Monoclinic YAlTa2O8 from first principles

This crystal was derived from YTaO4 (P2/c) by making a 1 + 1 superlattice of Y and La (010) planes, then replacing La by Al.

Method
Structure relaxed by r2SCAN in the program VASP. Also run on that structure: the hybrid HSE06 (VASP). Relaxed separately: PBEsol (VASP).

Computing times, on virtual CPUs of a shared AMD EPYC server
Method | k-points | One run
r2SCAN (VASP) | 6×6×6 | 2.8 min on 6 CPUs
PBEsol (VASP) | 6×6×6 | 3.6 min on 2 CPUs
r2SCAN+rVV10 (VASP) | 6×6×6 | 6.6 min on 4 CPUs
HSE06 (VASP) | 3×3×3 | 6.7 min on 16 CPUs
RPA@r2SCAN (VASP) | n/a | 91 min on 16 CPUs
HSE06+BSE (VASP) | 4×4×4 | 10 min on 16 CPUs
One run is the wall time to compute the 12-atom cell from scratch, at fixed geometry with those k-points, plus any analysis of its bands, orbitals and charges, which differs between methods. The time of a method with +BSE in its name includes its semilocal bands and screening, but not the run whose gap it borrows. The RPA's time for a cell covers about twenty starts of its program, on the primitive cell and several k-meshes, which count as one run.

Optical values are for the mean permittivity over polarisations, from direct transitions, broadened by 0.1 eV or more, and lack excitons, local fields and phonons. They have a k-mesh of their own (8×8×8), which can leave them a few per cent off. For HSE06 they come from the transitions of r2SCAN, all moved by the difference between the direct gaps, which can jump by a few tenths of an eV where that gap changes its k-point or its bands. The onset of absorption is not the band gap. In tests on known crystals, it was typically 23% too low in PBEsol and 8% too low in r2SCAN, but 9% too high with the hybrid HSE06. In tests on transparent crystals, the index at 589 nm was typically 11% too high in PBEsol and 6% too high in r2SCAN, and 3 or 4% off with the hybrid HSE06.

Structure
The crystal is monoclinic (P2). Its primitive cell in POSCAR format:
YAlTa2O8
1.0
0 -0.3576 4.7815
0 5.089 0.2518
-5.6479 0 0
O Al Y Ta
8 1 1 2
Direct
0.7729 0.9354 0.8689
0.2359 0.1184 0.0998
0.2271 0.5646 0.8689
0.7641 0.3816 0.0998
0.744 0.4313 0.6171
0.3092 0.5671 0.4013
0.256 0.0687 0.6171
0.6908 0.9329 0.4013
0 0.25 0.8297
0 0.75 0.1846
0.5 0.25 0.3249
0.5 0.75 0.6866

Properties
Band gap (eV): r2SCAN gives 4.20, HSE06 gives 5.27, PBEsol gives 3.67
Formation energy (eV/atom): r2SCAN gives −3.343, PBEsol gives −3.130
Volume per atom (Å³): r2SCAN gives 11.49, PBEsol gives 11.43
Onset of strong absorption (10 per μm), in eV: r2SCAN gives 4.85, HSE06 gives 5.88, PBEsol gives 4.34
Reflectance at 589 nm (%): r2SCAN gives 13.6, HSE06 gives 12.0, PBEsol gives 15.9
Refractive index at 589 nm: r2SCAN gives 2.17, HSE06 gives 2.06, PBEsol gives 2.33

In r2SCAN the gap is indirect; the valence edge is mainly O p; the conduction edge is mainly Ta d. Excitons were added by the Bethe-Salpeter equation (HSE06+BSE, in VASP), on r2SCAN bands moved rigidly to the gap of HSE06. In tests, such excitons' binding energies lay 10 to 90% above those of published calculations. The ions are held still. In a polar crystal their screening weakens the real binding, at times severalfold if it is well under 1 eV. The equation's k-mesh and limited bands can put its refractive index 5% off, or 10% near the absorption edge. HSE06's gap is often 1 to 3 eV too narrow in a wide-gap crystal, and about 1 eV in a thin film, which puts the excitons too low by as much, and an index up to 15% too high. In HSE06+BSE, the lowest direct exciton's binding energy is 1.03 eV, the lowest bright exciton's energy is 4.50 eV and the mean refractive index at 589 nm is 2.15. The binding energy counts from the smallest direct gap, and that exciton is dark or weak.

Stability
At 0 K, the machine-learned potential SevenNet-0 finds no imaginary vibration in a supercell of 48 atoms. The RPA's numerical error is about 5 meV per atom in a crystal with a clear gap and 15 in one without, or at times three times that, so it doesn't resolve smaller differences. In RPA@r2SCAN (VASP), at the r2SCAN geometry, this crystal's formation energy from the elements is −3.289 eV/atom.